Relaxed structures: In2GeS5

In In2GeS5, a fraction x of the Ge atoms was replaced by Si. Every composition used one cell of 16 atoms with 2 of these sites, and the atoms and the lattice relaxed.

In4SiGeS10 (P1), relaxed in PBEsol (VASP):
16
Lattice="-0.0691 4.25 -5.8521 4.2742 -6.163 -0.0513 -8.0261 -5.8523 0.1915" pbc="T T T"
In -1.999 -1.731 -5.723
S 2.363 -0.588 -5.046
S -3.763 -0.376 -4.822
S -0.378 -2.348 -3.94
S -6.457 -2.122 -3.923
S 2.534 -3.117 -2.982
S -3.527 -2.886 -2.724
Ge -3.368 -9.159 -2.347
Si -1.492 -3.152 -2.332
S -0.782 -5.224 -2.02
S -6.792 -5.113 -1.91
In 1.299 -3.949 -1.063
In -4.826 -3.746 -0.85
S -0.661 -2.413 -0.452
S -2.546 -8.409 -0.345
In 4.256 -6.135 -0.071

In2SiS5 (P1), relaxed in HSE06 (VASP):
16
Lattice="-0.0515 4.2854 -5.8693 4.3113 -6.2851 -0.1159 -8.0963 -5.967 0.1696" pbc="T T T"
In 4.185 -1.98 -5.959
In -2.019 -1.82 -5.816
S 2.403 -0.648 -5.079
S -3.801 -0.488 -4.936
S -0.414 -2.492 -4.054
S -6.618 -2.333 -3.911
S 2.69 -3.183 -2.911
S -3.514 -3.024 -2.768
Si -3.372 -9.363 -2.376
Si -1.479 -3.237 -2.403
S -0.735 -5.27 -2.026
S -6.939 -5.111 -1.884
In 1.338 -3.981 -1.054
In -4.866 -3.822 -0.912
S -0.63 -2.42 -0.569
S -2.523 -8.546 -0.542

In2SiS5 (P1), relaxed in PBEsol (VASP):
16
Lattice="-0.0661 4.2413 -5.8027 4.2792 -6.1766 -0.0718 -7.9861 -5.8309 0.2008" pbc="T T T"
In 4.155 -1.901 -5.849
In -1.978 -1.729 -5.713
S 2.377 -0.569 -4.943
S -3.756 -0.396 -4.806
S -0.342 -2.357 -3.958
S -6.474 -2.184 -3.821
S 2.64 -3.109 -2.905
S -3.493 -2.936 -2.769
Si -1.456 -3.162 -2.356
Si -3.309 -9.166 -2.291
S -0.714 -5.218 -2.027
S -6.847 -5.045 -1.891
In 1.33 -3.911 -1.019
In -4.802 -3.738 -0.882
S -0.664 -2.406 -0.463
S -2.518 -8.409 -0.398

In2SiS5 (P1), relaxed in r2SCAN (VASP):
16
Lattice="-0.0585 4.2626 -5.8672 4.3049 -6.2138 -0.0829 -8.0861 -5.9015 0.1845" pbc="T T T"
In 4.172 -1.915 -5.918
In -2.024 -1.759 -5.785
S 2.417 -0.547 -5.025
S -3.779 -0.391 -4.891
S -0.401 -2.434 -4.03
S -6.597 -2.278 -3.896
S 2.678 -3.171 -2.912
S -3.518 -3.015 -2.779
Si -1.48 -3.206 -2.396
Si -3.371 -9.264 -2.346
S -0.728 -5.245 -2.019
S -6.924 -5.089 -1.886
In 1.329 -3.929 -1.026
In -4.867 -3.773 -0.893
S -2.561 -8.456 -0.483
S -0.67 -2.398 -0.534
